Computed properties of Pb8C6SnGe (F-43m)

Pb8C6SnGe was modelled from Si4C3Ge (P-43m; itself made from SiC by substitution) by replacing Si by Pb, then replacing 50% of the Ge by Sn in an ordered pattern.

We optimised the atoms and lattice with plane-wave PBE in VASP, keeping the symmetry. For comparison we relaxed it with the machine-learned potential MACE-MPA-0.

Computing times, on virtual CPUs of a shared server
Method | k-points | One run
PBE (VASP) | 5×5×5 | 2.7 min on 4 CPUs
r2SCAN (VASP) | 5×5×5 | 5.7 min on 2 CPUs
MACE-MPA-0 | n/a | under 1 s on 1 CPU
One run is the wall time to compute the 16-atom cell from scratch, at fixed geometry with those k-points, plus any analysis of its bands, orbitals and charges, which differs between methods.

The density of states is a broadened average over interpolated bands, and can be 20% or more from the value at the Fermi level itself. The formation energy's elemental references include diamond-cubic C.

data_Pb8C6SnGe
_symmetry_space_group_name_H-M 'F-43m'
_symmetry_Int_Tables_number 216
_cell_length_a 11.435
_cell_length_b 11.435
_cell_length_c 11.435
_cell_angle_alpha 90
_cell_angle_beta 90
_cell_angle_gamma 90
loop_
_atom_site_label
_atom_site_fract_x
_atom_site_fract_y
_atom_site_fract_z
C1 0 0 0.2499
Pb1 0.1117 0.1117 0.6117
Pb2 0.1161 0.1161 0.1161
Sn1 0.25 0.25 0.75
Ge1 0.25 0.25 0.25

Property | Method and value
Formation energy (eV/atom) | PBE gives 1.324, MACE-MPA-0 gives 1.208
Volume per atom (Å³) | PBE gives 23.37, MACE-MPA-0 gives 22.91
Bulk modulus (GPa) | MACE-MPA-0 gives 63
Density of states within 0.4 eV of E_F (states/eV per atom) | PBE gives 0.32

It has no band gap in PBE, and the states at the Fermi level are mainly C p and Pb p.

At 0 K, MACE-MPA-0 finds no imaginary vibration at the zone centre. In PBE it is unstable against its elements.